Relaxed structures: WS2

A uniaxial stress strained WS2 along [11-20]. Positive strain is tensile. The atoms and the rest of the lattice relaxed, so that the only stress is the imposed one.

WS2 (R3m), -0.5% uniaxial strain along [11-20], relaxed in r2SCAN+D3(BJ) (VASP):
{"group": "Cm", "cell": {"a": 5.498, "b": 3.155, "c": 6.455, "beta": 106.4}, "sites": [["S", "2a", 0.2503, 0, 0.7498], ["S", "2a", 0.4175, 0, 0.2543], ["W", "2a", 0.0009, 0, 0.002]]}

WS2 (R3m), -0.5% uniaxial strain along [11-20], relaxed in rev-vdW-DF2 (VASP):
{"group": "Cm", "cell": {"a": 5.501, "b": 3.157, "c": 6.452, "beta": 106.45}, "sites": [["S", "2a", 0.2492, 0, 0.747], ["S", "2a", 0.4186, 0, 0.2571], ["W", "2a", 0.0009, 0, 0.002]]}

WS2 (R3m), -0.5% uniaxial strain along [11-20], relaxed in r2SCAN+rVV10 (VASP):
{"group": "Cm", "cell": {"a": 5.495, "b": 3.153, "c": 6.499, "beta": 106.28}, "sites": [["S", "2a", 0.2508, 0, 0.7515], ["S", "2a", 0.417, 0, 0.2526], ["W", "2a", 0.0009, 0, 0.002]]}

WS2 (R3m), +0.5% uniaxial strain along [11-20], relaxed in r2SCAN+D3(BJ) (VASP):
{"group": "Cm", "cell": {"a": 5.486, "b": 3.187, "c": 6.446, "beta": 106.55}, "sites": [["S", "2a", 0.0815, 0.5, 0.7458], ["S", "2a", 0.2502, 0.5, 0.2501], ["W", "2a", 0.4996, 0.5, 0.998]]}

WS2 (R3m), +0.5% uniaxial strain along [11-20], relaxed in rev-vdW-DF2 (VASP):
{"group": "Cm", "cell": {"a": 5.489, "b": 3.188, "c": 6.441, "beta": 106.56}, "sites": [["S", "2a", 0.0806, 0.5, 0.743], ["S", "2a", 0.2511, 0.5, 0.2529], ["W", "2a", 0.4996, 0.5, 0.998]]}

WS2 (R3m), +0.5% uniaxial strain along [11-20], relaxed in r2SCAN+rVV10 (VASP):
{"group": "Cm", "cell": {"a": 5.482, "b": 3.185, "c": 6.49, "beta": 106.44}, "sites": [["S", "2a", 0.082, 0.5, 0.7475], ["S", "2a", 0.2498, 0.5, 0.2484], ["W", "2a", 0.4996, 0.5, 0.998]]}

WS2 (R3m), +1% uniaxial strain along [11-20], relaxed in r2SCAN+D3(BJ) (VASP):
{"group": "Cm", "cell": {"a": 5.479, "b": 3.203, "c": 6.443, "beta": 106.64}, "sites": [["S", "2a", 0.0809, 0.5, 0.7459], ["S", "2a", 0.2506, 0.5, 0.25], ["W", "2a", 0.4998, 0.5, 0.998]]}

WS2 (R3m), +1% uniaxial strain along [11-20], relaxed in rev-vdW-DF2 (VASP):
{"group": "Cm", "cell": {"a": 5.483, "b": 3.204, "c": 6.438, "beta": 106.68}, "sites": [["S", "2a", 0.0799, 0.5, 0.7431], ["S", "2a", 0.2516, 0.5, 0.2528], ["W", "2a", 0.4998, 0.5, 0.998]]}

WS2 (R3m), +1% uniaxial strain along [11-20], relaxed in r2SCAN+rVV10 (VASP):
{"group": "Cm", "cell": {"a": 5.476, "b": 3.2, "c": 6.486, "beta": 106.52}, "sites": [["S", "2a", 0.0814, 0.5, 0.7476], ["S", "2a", 0.2501, 0.5, 0.2483], ["W", "2a", 0.4998, 0.5, 0.998]]}

WS2 (R3m), +1% uniaxial strain along [11-20], other dimensions held, relaxed in r2SCAN+D3(BJ) (VASP):
{"group": "Cm", "cell": {"a": 5.492, "b": 3.203, "c": 6.451, "beta": 106.49}, "sites": [["S", "2a", 0.2504, 0, 0.7507], ["S", "2a", 0.418, 0, 0.2534], ["W", "2a", 0.0003, 0, 0.002]]}

WS2 (R3m), +1% uniaxial strain along [11-20], other dimensions held, relaxed in rev-vdW-DF2 (VASP):
{"group": "Cm", "cell": {"a": 5.495, "b": 3.204, "c": 6.447, "beta": 106.51}, "sites": [["S", "2a", 0.2495, 0, 0.7479], ["S", "2a", 0.419, 0, 0.2562], ["W", "2a", 0.0003, 0, 0.002]]}

WS2 (R3m), +1% uniaxial strain along [11-20], other dimensions held, relaxed in r2SCAN+rVV10 (VASP):
{"group": "Cm", "cell": {"a": 5.488, "b": 3.2, "c": 6.495, "beta": 106.36}, "sites": [["S", "2a", 0.251, 0, 0.7524], ["S", "2a", 0.4175, 0, 0.2517], ["W", "2a", 0.0003, 0, 0.002]]}
